Relaxed structures: LaZnPO

In LaZnPO, every La atom was replaced by Sc or Lu. Each began in the structure of LaZnPO, and the atoms and the lattice relaxed within its symmetry.

LaZnPO (R-3m), relaxed in LDA (VASP):
{"group": "R-3m", "cell": {"a": 3.966, "c": 30.88}, "sites": [["La", "6c", 0, 0, 0.1177], ["O", "6c", 0, 0, 0.1949], ["P", "6c", 0, 0, 0.3846], ["Zn", "6c", 0, 0, 0.3041]]}

ScZnPO (R-3m), relaxed in PBEsol (our DFT code):
{"group": "R-3m", "cell": {"a": 3.715, "c": 28.772}, "sites": [["O", "6c", 0, 0, 0.194], ["P", "6c", 0, 0, 0.3925], ["Sc", "6c", 0, 0, 0.1231], ["Zn", "6c", 0, 0, 0.3044]]}

ScZnPO (R-3m), relaxed in LDA (VASP):
{"group": "R-3m", "cell": {"a": 3.681, "c": 28.569}, "sites": [["O", "6c", 0, 0, 0.1942], ["P", "6c", 0, 0, 0.3926], ["Sc", "6c", 0, 0, 0.1229], ["Zn", "6c", 0, 0, 0.3047]]}

LuZnPO (R-3m), relaxed in LDA (VASP):
{"group": "R-3m", "cell": {"a": 3.767, "c": 29.357}, "sites": [["Lu", "6c", 0, 0, 0.1205], ["O", "6c", 0, 0, 0.1947], ["P", "6c", 0, 0, 0.3897], ["Zn", "6c", 0, 0, 0.3045]]}

LuZnPO (R-3m), held on the lattice of LaZnPO, relaxed in r2SCAN (our DFT code):
{"group": "R-3m", "cell": {"a": 4.029, "c": 31.553}, "sites": [["Lu", "6c", 0, 0, 0.1236], ["O", "6c", 0, 0, 0.1926], ["P", "6c", 0, 0, 0.3899], ["Zn", "6c", 0, 0, 0.2976]]}

LuZnPO (R-3m), held on the lattice of LaZnPO, relaxed in PBEsol (our DFT code):
{"group": "R-3m", "cell": {"a": 3.996, "c": 31.124}, "sites": [["Lu", "6c", 0, 0, 0.123], ["O", "6c", 0, 0, 0.1931], ["P", "6c", 0, 0, 0.3892], ["Zn", "6c", 0, 0, 0.3007]]}

LuZnPO (R-3m), held on the lattice of LaZnPO, relaxed in LDA (VASP):
{"group": "R-3m", "cell": {"a": 3.965, "c": 30.879}, "sites": [["Lu", "6c", 0, 0, 0.1228], ["O", "6c", 0, 0, 0.1933], ["P", "6c", 0, 0, 0.3891], ["Zn", "6c", 0, 0, 0.3009]]}
